Crystal record: Ni3Mn2O7 (Cmc21)

The starting structure is that of Mn2Bi3O7 (Cmc21), with Bi replaced by Ni.

VASP relaxed the atoms and the lattice in PBE+U, with PBE PAW potentials (O, Mn_pv, Ni_pv), a 520 eV cutoff, Gaussian smearing of 0.05 eV, U = 3.9 eV on Mn d, U = 6.2 eV on Ni d and 4×4×4 k-points along the computed cell's own vectors. r2SCAN was run once at that geometry, with no U, from the same starting spins. The spins are collinear and spin–orbit coupling is left out, so no moment has an orbital part. An atom's moment is the part within a sphere round it, so the atoms' moments needn't add up to the cell's. In a test, such moments on V to Ni lay typically 0.2 to 0.4 μB from measured ordered moments. In a test, a search of spin orders like the one below ended with antiparallel spins for three in four known antiferromagnets, and with parallel ones for seven in eight ferromagnets.

Computing times, on virtual CPUs of a shared Intel Xeon server
Method | k-points | Work | Runs | Total CPU time
PBE+U (VASP) | 4×4×4 | 1 cell of 24 atoms, relaxed | 20 | 40 h
r2SCAN (VASP) | 4×4×4 | 1 cell of 24 atoms, fixed geometry | 1 | 7.1 h
A total includes any relaxation, mostly from another method's geometry, and further runs for band edges, spin states, other properties or references, whose cells and meshes can differ.

The atoms moved far, or the cell changed much in shape, as it relaxed. So its bonds may not be those of the starting structure. In a metal, r2SCAN tends to overstate moments. The PBE+U formation energy is against the pure elements, each relaxed by the same method but with no U on Mn or Ni. It includes the fitted corrections of Wang et al. (2021) that the Materials Project uses: −0.687 eV for each O, −1.668 eV for each Mn and −2.541 eV for each Ni. In a test on known compounds, such values lay typically 0.05 eV per atom from measured enthalpies, and over 0.18 in one case of ten. It doesn't show whether the crystal is stable against other compounds.

The crystal is orthorhombic, Cmc21 (No. 36), with a = 17.273 Å, b = 5.549 Å, c = 5.490 Å. These and the sites are of the conventional cell, and the computed one has 24 atoms.

Element | Site | Position | Spin moment in PBE+U (μB) | Spin moment in r2SCAN (μB)
O | 4a | 0, 0.2601, 0.4812 | −0.04 | −0.01
O | 8b | 0.2812, 0.1918, 0.0264 | −0.04 | 0.10
O | 8b | 0.1206, 0.0753, 0.8056 | −0.11 | 0.02
O | 8b | 0.1101, 0.4314, 0.2051 | −0.05 | 0.04
Mn | 8b | 0.1150, 0.2064, 0.4809 | 3.40 | 3.18
Ni | 4a | 0, 0.4643, 0.2019 | 0.02 | 0.21
Ni | 8b | 0.3112, 0.1429, 0.4014 | 1.74 | 1.56

Net spin moment of the 24-atom cell: PBE+U gives 20.00 μB, r2SCAN gives 20.56 μB
Formation energy: PBE+U gives −1.343 eV/atom
Volume: PBE+U gives 10.96 Å³ per atom

In PBE+U the state given has parallel spins, and no gap or one of under 0.1 eV. Its spins started with sizes of 5 μB on Mn and 1 μB on Ni. The crystal was first relaxed from a start with parallel spins, and two other patterns of signs were then tried at that geometry. The first state was taken further. The nearest other had antiparallel spins that cancel, and lay 2 meV per atom of Mn or Ni above it. So small a difference leaves the true order open. While the symmetry was kept, the lowest of these states had partly filled d levels and no gap. So it was relaxed again with no symmetry, which lets the d orbitals fill otherwise. That lowered it by 12 meV per atom, and gave the structure and values here. The orders weren't compared again. Any distortions of under 0.02 Å were then averaged out. r2SCAN reached another spin state than PBE+U did.